Relaxed structures: RbC2N2I3

In RbC2N2I3, one I atom in 12 (1-fold site) was replaced by Se or Te. All runs used one cell of 32 atoms, in which the atoms and the lattice relaxed.

RbC2N2I3 (Pmmn), relaxed in HSEsol:
{"group": "Pmmn", "origin": 2, "cell": {"a": 6.941, "b": 15.983, "c": 4.398}, "sites": [["C", "4e", 0.25, 0.0512, 0.2815], ["I", "2b", 0.25, 0.75, 0.8197], ["I", "4e", 0.25, 0.5685, 0.1217], ["N", "4e", 0.25, 0.1197, 0.3653], ["Rb", "2a", 0.25, 0.25, 0.8462]]}

RbC2N2I3 (Pmmn), relaxed in HSE06:
{"group": "Pmmn", "origin": 2, "cell": {"a": 7.408, "b": 16.269, "c": 4.666}, "sites": [["C", "4e", 0.25, 0.0567, 0.3104], ["I", "2b", 0.25, 0.75, 0.9465], ["I", "4e", 0.25, 0.5641, 0.1895], ["N", "4e", 0.25, 0.1253, 0.374], ["Rb", "2a", 0.25, 0.25, 0.8607]]}

Se substituting for I (1-fold site) in RbC2N2I3 (Pmmn), 1 in 12, spin-polarized, relaxed in r2SCAN:
32
Lattice="-6.945 0.0115 -4.4573 6.945 0.0115 -4.4573 0 -16.0648 0.0385" pbc="T T T"
I 0 -8.043 -8.078
Rb 0 -15.936 -7.96
N 0 -2.171 -6.028
N 0 -13.731 -5.724
C 0 -12.561 -5.668
Se 0 -10.747 -5.699
C 0 -3.271 -5.658
I -3.452 -0.019 -5.306
I 3.452 -0.019 -5.306
Rb -3.417 -8.062 -5.151
Rb 3.417 -8.062 -5.151
I 0 -5.194 -4.951
I -3.409 -13.127 -3.919
I 3.409 -13.127 -3.919
I -3.452 -2.936 -3.915
I 3.452 -2.936 -3.915
Rb 0 0.003 -3.707
I 0 -8.185 -3.598
C -3.402 -11.204 -3.222
C 3.402 -11.204 -3.222
C -3.459 -4.858 -3.188
C 3.459 -4.858 -3.188
N -3.405 -10.101 -2.861
N 3.405 -10.101 -2.861
N -3.463 -5.958 -2.817
N 3.463 -5.958 -2.817
N 0 -14.069 -1.491
N 0 -2.035 -1.485
C 0 -12.946 -1.198
C 0 -3.148 -1.158
I 0 -11.006 -0.567
I 0 -5.081 -0.497

Se substituting for I (1-fold site) in RbC2N2I3 (Pmmn), 1 in 12, spin-polarized, relaxed in PBEsol:
32
Lattice="-6.9592 0.006 -4.3893 6.9592 0.006 -4.3893 0 -15.7839 0.0189" pbc="T T T"
Rb 0 -15.663 -7.86
I 0 -7.882 -7.913
N 0 -2.099 -5.892
N 0 -13.482 -5.663
Se 0 -10.486 -5.671
C 0 -12.304 -5.621
C 0 -3.207 -5.523
I -3.451 -0.041 -5.297
I 3.451 -0.041 -5.297
Rb -3.401 -7.95 -5.065
Rb 3.401 -7.95 -5.065
I 0 -5.142 -4.817
I -3.428 -12.97 -3.922
I 3.428 -12.97 -3.922
I -3.463 -2.872 -3.914
I 3.463 -2.872 -3.914
Rb 0 -15.743 -3.645
I 0 -8.059 -3.534
C -3.411 -11.05 -3.193
C 3.411 -11.05 -3.193
C -3.474 -4.794 -3.17
C 3.474 -4.794 -3.17
N -3.4 -9.944 -2.817
N 3.4 -9.944 -2.817
N -3.48 -5.898 -2.788
N 3.48 -5.898 -2.788
N 0 -13.817 -1.464
N 0 -1.945 -1.452
C 0 -12.691 -1.152
C 0 -3.065 -1.122
I 0 -10.753 -0.491
I 0 -5 -0.45

Se substituting for I (1-fold site) in RbC2N2I3 (Pmmn), 1 in 12, spin-polarized, relaxed in HSEsol:
32
Lattice="-6.9662 0.0179 -4.4162 6.9662 0.0179 -4.4162 0 -15.8638 0.0617" pbc="T T T"
I 0 -7.887 -8.104
Rb 0 -15.717 -7.818
N 0 -2.129 -5.925
Se 0 -10.533 -5.755
N 0 -13.501 -5.555
C 0 -12.339 -5.582
C 0 -3.229 -5.577
I -3.44 -0.034 -5.227
I 3.44 -0.034 -5.227
Rb -3.431 -7.972 -5.089
Rb 3.431 -7.972 -5.089
I 0 -5.152 -4.923
I -3.437 -12.987 -3.864
I 3.437 -12.987 -3.864
I -3.453 -2.91 -3.88
I 3.453 -2.91 -3.88
I 0 -8.154 -3.676
Rb 0 -15.823 -3.592
C -3.426 -11.071 -3.181
C 3.426 -11.071 -3.181
C -3.463 -4.821 -3.161
C 3.463 -4.821 -3.161
N -3.416 -9.973 -2.828
N 3.416 -9.973 -2.828
N -3.467 -5.914 -2.79
N 3.467 -5.914 -2.79
N 0 -13.912 -1.398
N 0 -1.93 -1.425
C 0 -12.79 -1.131
C 0 -3.041 -1.114
I 0 -10.847 -0.555
I 0 -4.978 -0.497

Te substituting for I (1-fold site) in RbC2N2I3 (Pmmn), 1 in 12, spin-polarized, relaxed in r2SCAN:
32
Lattice="-6.964 -0.0046 -4.4458 6.964 -0.0046 -4.4458 0 -16.1791 -0.0158" pbc="T T T"
Rb 0 -16.135 -8.093
I 0 -8.172 -8.011
N 0 -2.156 -6.037
N 0 -14.033 -5.905
C 0 -12.876 -5.764
C 0 -3.252 -5.655
Te 0 -10.818 -5.553
I -3.489 -0.018 -5.254
I 3.489 -0.018 -5.254
Rb -3.409 -8.127 -5.179
Rb 3.409 -8.127 -5.179
I 0 -5.171 -4.905
I -3.424 -13.225 -3.937
I 3.424 -13.225 -3.937
I -3.478 -2.955 -3.892
I 3.478 -2.955 -3.892
Rb 0 -0.037 -3.712
I 0 -8.089 -3.533
C -3.397 -11.295 -3.256
C 3.397 -11.295 -3.256
C -3.484 -4.889 -3.198
C 3.484 -4.889 -3.198
N -3.392 -10.19 -2.9
N 3.392 -10.19 -2.9
N -3.494 -5.996 -2.848
N 3.494 -5.996 -2.848
N 0 -14.128 -1.6
N 0 -2.113 -1.514
C 0 -13.013 -1.277
C 0 -3.216 -1.155
I 0 -11.088 -0.605
I 0 -5.13 -0.468

Te substituting for I (1-fold site) in RbC2N2I3 (Pmmn), 1 in 12, spin-polarized, relaxed in PBEsol:
32
Lattice="-6.963 -0.0029 -4.376 6.963 -0.0029 -4.376 0 -15.8998 -0.0093" pbc="T T T"
Rb 0 -15.856 -7.958
I 0 -7.989 -7.833
N 0 -2.094 -5.905
N 0 -13.791 -5.792
C 0 -12.624 -5.671
Te 0 -10.564 -5.506
C 0 -3.197 -5.521
I -3.489 -0.026 -5.237
I 3.489 -0.026 -5.237
Rb -3.369 -7.997 -5.086
Rb 3.369 -7.997 -5.086
I 0 -5.119 -4.764
I -3.424 -13.047 -3.923
I 3.424 -13.047 -3.923
I -3.481 -2.877 -3.884
I 3.481 -2.877 -3.884
Rb 0 -0.007 -3.657
I 0 -7.976 -3.435
C -3.391 -11.118 -3.22
C 3.391 -11.118 -3.22
C -3.487 -4.811 -3.172
C 3.487 -4.811 -3.172
N -3.384 -10.009 -2.85
N 3.384 -10.009 -2.85
N -3.497 -5.924 -2.815
N 3.497 -5.924 -2.815
N 0 -13.882 -1.536
N 0 -2.038 -1.482
C 0 -12.764 -1.195
C 0 -3.15 -1.121
I 0 -10.841 -0.5
I 0 -5.066 -0.417

Te substituting for I (1-fold site) in RbC2N2I3 (Pmmn), 1 in 12, spin-polarized, relaxed in HSEsol:
32
Lattice="-6.9569 -0.0093 -4.3869 6.9569 -0.0093 -4.3869 0 -15.9657 -0.0327" pbc="T T T"
Rb 0 -15.933 -8.014
I 0 -8.048 -7.899
N 0 -13.841 -5.865
N 0 -2.11 -5.936
C 0 -12.691 -5.722
C 0 -3.199 -5.553
Te 0 -10.635 -5.512
I -3.485 -0.033 -5.186
I 3.485 -0.033 -5.186
Rb -3.385 -8.044 -5.113
Rb 3.385 -8.044 -5.113
I 0 -5.105 -4.817
I -3.421 -13.077 -3.923
I 3.421 -13.077 -3.923
I -3.478 -2.928 -3.864
I 3.478 -2.928 -3.864
Rb 0 -15.967 -3.703
I 0 -8.002 -3.506
C -3.392 -11.164 -3.233
C 3.392 -11.164 -3.233
C -3.484 -4.849 -3.176
C 3.484 -4.849 -3.176
N -3.386 -10.07 -2.866
N 3.386 -10.07 -2.866
N -3.491 -5.949 -2.826
N 3.491 -5.949 -2.826
N 0 -13.921 -1.582
N 0 -2.068 -1.507
C 0 -12.822 -1.232
C 0 -3.163 -1.141
I 0 -10.914 -0.544
I 0 -5.063 -0.448

Te substituting for I (1-fold site) in RbC2N2I3 (Pmmn), 1 in 12, spin-polarized, relaxed in HSE06:
32
Lattice="-7.4411 -0.0021 -4.6672 7.4411 -0.0021 -4.6672 0 -16.1759 -0.0074" pbc="T T T"
I 0 -8.127 -9.009
Rb 0 -16.101 -8.556
N 0 -2.046 -6.36
Te 0 -10.793 -6.34
N 0 -14.018 -6.198
C 0 -12.858 -6.222
C 0 -3.158 -6.047
I 0 -5.118 -5.458
Rb -3.679 -8.155 -5.323
Rb 3.679 -8.155 -5.323
I -3.742 -0.042 -4.94
I 3.742 -0.042 -4.94
I 0 -8.161 -4.343
Rb 0 -16.151 -3.998
I -3.64 -13.194 -3.82
I 3.64 -13.194 -3.82
I -3.722 -3.041 -3.783
I 3.722 -3.041 -3.783
C -3.582 -11.232 -3.252
C 3.582 -11.232 -3.252
C -3.721 -5.008 -3.207
C 3.721 -5.008 -3.207
N -3.554 -10.117 -2.953
N 3.554 -10.117 -2.953
N -3.724 -6.124 -2.91
N 3.724 -6.124 -2.91
N 0 -14.207 -1.706
N 0 -1.978 -1.657
C 0 -13.079 -1.458
C 0 -3.092 -1.354
I 0 -11.112 -0.929
I 0 -5.048 -0.787
